Relaxed structures: Nb2Mo3

Films of Nb2Mo3 with (100) faces were cut to different thicknesses. Each has the bulk's composition, and bare surfaces. Indices refer to the conventional cell of the ordered crystal (C2/m). On the cubic axes of the simpler crystal in which Nb and Mo aren't told apart, (100) is of the type {211}. The in-plane lattice was held at the bulk's, and all atoms relaxed.

Nb2Mo3 (C2/m), relaxed in r2SCAN (VASP):
{"group": "C2/m", "cell": {"a": 13.155, "b": 4.529, "c": 2.794, "beta": 97.92}, "sites": [["Mo", "2c", 0, 0, 0.5], ["Mo", "4i", 0.097, 0.5, 0.8994], ["Nb", "4i", 0.1974, 0, 0.2943]]}

Nb2Mo3 (C2/m), relaxed in PBEsol (VASP):
{"group": "C2/m", "cell": {"a": 13.06, "b": 4.488, "c": 2.773, "beta": 97.98}, "sites": [["Mo", "2c", 0, 0, 0.5], ["Mo", "4i", 0.0972, 0.5, 0.8998], ["Nb", "4i", 0.1976, 0, 0.2954]]}

The (100) surface of Nb2Mo3 (C2/m), 6.5 Å film, relaxed in r2SCAN (VASP):
5
Lattice="4.5293 0 0 0 2.7936 0 0 0 18.1095" pbc="T T F"
Nb 2.265 1.339 6.6
Mo 0 2.329 7.804
Mo 2.265 0.484 9.055
Mo 0 1.433 10.306
Nb 2.265 2.423 11.51

The (100) surface of Nb2Mo3 (C2/m), 6.5 Å film, relaxed in PBEsol (VASP):
5
Lattice="4.4879 0 0 0 2.7732 0 0 0 18.1095" pbc="T T F"
Nb 2.244 1.33 6.617
Mo 0 2.313 7.81
Mo 2.244 0.481 9.055
Mo 0 1.422 10.299
Nb 2.244 2.404 11.493

The (100) surface of Nb2Mo3 (C2/m), 12.9 Å film, relaxed in r2SCAN (VASP):
10
Lattice="4.5293 0 0 0 2.7936 0 0 0 24.5728" pbc="T T F"
Nb 2.265 1.292 6.584
Mo 0 2.32 7.763
Mo 2.265 0.478 8.999
Mo 0 1.42 10.294
Nb 2.265 2.344 11.612
Nb 0 0.505 12.961
Mo 2.265 1.43 14.279
Mo 0 2.371 15.574
Mo 2.265 0.529 16.81
Nb 0 1.557 17.989

The (100) surface of Nb2Mo3 (C2/m), 12.9 Å film, relaxed in PBEsol (VASP):
10
Lattice="4.4879 0 0 0 2.7732 0 0 0 24.5728" pbc="T T F"
Nb 2.244 1.29 6.626
Mo 0 2.306 7.795
Mo 2.244 0.476 9.027
Mo 0 1.411 10.312
Nb 2.244 2.331 11.617
Nb 0 0.497 12.956
Mo 2.244 1.417 14.261
Mo 0 2.353 15.545
Mo 2.244 0.523 16.778
Nb 0 1.538 17.947

The (100) surface of Nb2Mo3 (C2/m), 19.4 Å film, relaxed in r2SCAN (VASP):
15
Lattice="4.5293 0 0 0 2.7936 0 0 0 31.0362" pbc="T T F"
Nb 2.265 1.306 6.555
Mo 0 2.324 7.737
Mo 2.265 0.488 8.968
Mo 0 1.425 10.26
Nb 2.265 2.341 11.581
Nb 0 0.502 12.939
Mo 2.265 1.424 14.246
Mo 0 2.365 15.518
Mo 2.265 0.513 16.79
Nb 0 1.434 18.097
Nb 2.265 2.389 19.455
Mo 0 0.512 20.776
Mo 2.265 1.448 22.068
Mo 0 2.406 23.299
Nb 2.265 0.631 24.481

The (100) surface of Nb2Mo3 (C2/m), 19.4 Å film, relaxed in PBEsol (VASP):
15
Lattice="4.4879 0 0 0 2.7732 0 0 0 31.0362" pbc="T T F"
Nb 2.244 1.301 6.618
Mo 0 2.308 7.791
Mo 2.244 0.485 9.017
Mo 0 1.416 10.3
Nb 2.244 2.33 11.609
Nb 0 0.496 12.956
Mo 2.244 1.413 14.255
Mo 0 2.348 15.518
Mo 2.244 0.509 16.782
Nb 0 1.426 18.08
Nb 2.244 2.365 19.427
Mo 0 0.507 20.737
Mo 2.244 1.438 22.019
Mo 0 2.387 23.246
Nb 2.244 0.622 24.419
